Computed properties of RbScSbH (P3m1)

RbScSbH was built from RbGaSbH (P3m1) by replacing Ga by Sc.

Method
r2SCAN: meta-GGA DFT (our DFT code), gave the structure
HSE06: hybrid DFT (VASP), at the r2SCAN geometry
PBEsol: plane-wave DFT (our DFT code), relaxed for itself

Computing times, on virtual CPUs of a shared AMD EPYC server
Method | k-points | One run
r2SCAN (our DFT code) | 8×8×5 | 36 s on 1 CPU
PBEsol (our DFT code) | 8×8×5 | 39 s on 1 CPU
HLE17 (VASP) | 8×8×5 | not given
HSEsol (VASP) | 5×5×3 | not given
HSE06 (VASP) | 5×5×3 | not given
RPA@r2SCAN (VASP) | n/a | not given
One run is the wall time to compute the 4-atom cell from scratch, at fixed geometry with those k-points, plus any analysis of its bands, orbitals and charges, which differs between methods. The RPA's time for a cell covers about twenty starts of its program, on the primitive cell and several k-meshes, which count as one run.

Spin-orbit coupling is left out of the properties listed below, though the crystal holds Sb.

Properties
Property | r2SCAN | HSE06 | PBEsol
Band gap (eV) | 2.03 | 2.47 | 1.73
Formation energy (eV/atom) | −0.625 | n/a | −0.447
Volume per atom (Å³) | 31.37 | n/a | 30.19
Mean static permittivity | 9.3 | n/a | 10.2
Bulk modulus (GPa) | n/a | n/a | 20
Long-wavelength refractive index | 2.34 | n/a | 2.49

In r2SCAN the gap is direct; the valence edge is mainly Sb p and Sc d; the conduction edge is mainly Sc d.

Stability
At 0 K, r2SCAN finds no imaginary vibration at the zone centre. The RPA's numerical error is about 5 meV per atom in a crystal with a clear gap and 15 in one without, or at times three times that, so it doesn't resolve smaller differences. In RPA@r2SCAN (VASP), at the r2SCAN geometry, this crystal's formation energy from the elements is −0.560 eV/atom.

Structure
data_RbScSbH
_symmetry_space_group_name_H-M 'P3m1'
_symmetry_Int_Tables_number 156
_cell_length_a 4.762
_cell_length_b 4.762
_cell_length_c 6.389
_cell_angle_alpha 90
_cell_angle_beta 90
_cell_angle_gamma 120
loop_
_atom_site_label
_atom_site_fract_x
_atom_site_fract_y
_atom_site_fract_z
H1 0.3333 0.6667 0.1488
Sc1 0.3333 0.6667 0.4458
Rb1 0 0 0.9889
Sb1 0.6667 0.3333 0.5519

Rb has 3 H at 2.93 Å; Sc has 1 H at 1.90 and 3 Sb at 2.83 Å.